Relaxed structures: W3Mo3Pt2

One point defect at a time was put into W3Mo3Pt2: Pt vacancy (next to 4 Mo and 8 W); Pt vacancy (next to 8 Mo and 4 W). The perfect cell has 32 atoms. Its lattice was held, and the atoms relaxed.

A neutral Pt vacancy (next to 4 Mo and 8 W) in W3Mo3Pt2 (P-4m2), 32-atom cell, relaxed in r2SCAN (VASP):
{"group": "I-4m2", "cell": {"a": 7.924, "c": 15.834}, "sites": [["Mo", "8h", 0.2499, 0.2501, 0.25], ["Mo", "8i", 0, 0.243, 0.1232], ["Mo", "8i", 0, 0.2501, 0.6244], ["Pt", "2b", 0, 0, 0.5], ["Pt", "2c", 0, 0.5, 0.25], ["Pt", "2d", 0, 0.5, 0.75], ["Pt", "4e", 0, 0, 0.2521], ["Pt", "4f", 0, 0.5, 0.0003], ["W", "8g", 0.245, 0.245, 0], ["W", "8i", 0, 0.2484, 0.8758], ["W", "8i", 0, 0.252, 0.3758]]}

A neutral Pt vacancy (next to 4 Mo and 8 W) in W3Mo3Pt2 (P-4m2), 32-atom cell, relaxed in PBEsol (VASP):
{"group": "I-4m2", "cell": {"a": 7.876, "c": 15.743}, "sites": [["Mo", "8h", 0.25, 0.25, 0.25], ["Mo", "8i", 0, 0.2439, 0.1234], ["Mo", "8i", 0, 0.2503, 0.6245], ["Pt", "2b", 0, 0, 0.5], ["Pt", "2c", 0, 0.5, 0.25], ["Pt", "2d", 0, 0.5, 0.75], ["Pt", "4e", 0, 0, 0.252], ["Pt", "4f", 0, 0.5, 0.0002], ["W", "8g", 0.2452, 0.2452, 0], ["W", "8i", 0, 0.2478, 0.8757], ["W", "8i", 0, 0.2516, 0.3757]]}

A neutral Pt vacancy (next to 8 Mo and 4 W) in W3Mo3Pt2 (P-4m2), 32-atom cell, relaxed in r2SCAN (VASP):
{"group": "I-4m2", "cell": {"a": 7.924, "c": 15.834}, "sites": [["Mo", "8g", 0.2439, 0.2439, 0], ["Mo", "8i", 0, 0.243, 0.8765], ["Mo", "8i", 0, 0.2503, 0.376], ["Pt", "2b", 0, 0, 0.5], ["Pt", "2c", 0, 0.5, 0.25], ["Pt", "2d", 0, 0.5, 0.75], ["Pt", "4e", 0, 0, 0.2524], ["Pt", "4f", 0, 0.5, 0.5004], ["W", "8h", 0.2498, 0.2502, 0.75], ["W", "8i", 0, 0.2488, 0.1246], ["W", "8i", 0, 0.2521, 0.6238]]}

A neutral Pt vacancy (next to 8 Mo and 4 W) in W3Mo3Pt2 (P-4m2), 32-atom cell, relaxed in PBEsol (VASP):
{"group": "I-4m2", "cell": {"a": 7.876, "c": 15.743}, "sites": [["Mo", "8g", 0.2442, 0.2442, 0], ["Mo", "8i", 0, 0.2439, 0.8765], ["Mo", "8i", 0, 0.2505, 0.376], ["Pt", "2b", 0, 0, 0.5], ["Pt", "2c", 0, 0.5, 0.25], ["Pt", "2d", 0, 0.5, 0.75], ["Pt", "4e", 0, 0, 0.2522], ["Pt", "4f", 0, 0.5, 0.5003], ["W", "8h", 0.2499, 0.2501, 0.75], ["W", "8i", 0, 0.2481, 0.1243], ["W", "8i", 0, 0.2517, 0.6237]]}
